Relaxed structures: PdTa2S4Se2

In a sheet of PdTa2S4Se2, every Pd atom was replaced by Sn or Pt. Each began in the structure of PdTa2S4Se2, and the atoms and the in-plane lattice relaxed within its symmetry.

A sheet of SnTa2S4Se2, relaxed in PBEsol (VASP):
9
Lattice="10.2627 0.1842 0 -0.5663 3.1828 0 0 0 16.8112" pbc="T T F"
S 1.895 0.337 6.406
Se 4.932 0.878 6.789
S 7.325 2.945 7.149
Ta 2.855 2.15 7.755
Sn 0.015 0.003 8.381
Ta 6.773 1.205 8.824
S 2.485 0.442 9.506
S 4.781 2.492 9.459
Se 7.724 3.016 10.408

A sheet of PtTa2S4Se2, relaxed in PBEsol (VASP):
9
Lattice="9.2473 -0.0139 0 -0.5723 3.2167 0 0 0 16.7949" pbc="T T F"
S 1.395 0.248 6.489
Se 4.365 0.777 6.803
S 6.783 2.866 7.052
Ta 2.335 2.075 7.85
Pt 0.012 0.002 8.343
Ta 6.291 1.119 8.725
S 4.326 2.429 9.452
S 1.957 0.348 9.58
Se 7.238 2.947 10.314
